Relaxed structures: MnNi2Sb

In MnNi2Sb, every Mn atom was replaced by Mg or Fe. Each began in the structure of MnNi2Sb, and the atoms and the lattice relaxed within its symmetry.

FeNi2Sb (Fm-3m), spin-polarized, not the ground state, unstable to distortion according to a learned potential, relaxed in r2SCAN (VASP):
{"group": "Fm-3m", "cell": {"a": 5.975}, "sites": [["Fe", "4a", 0, 0, 0], ["Ni", "8c", 0.25, 0.25, 0.25], ["Sb", "4b", 0, 0, 0.5]]}
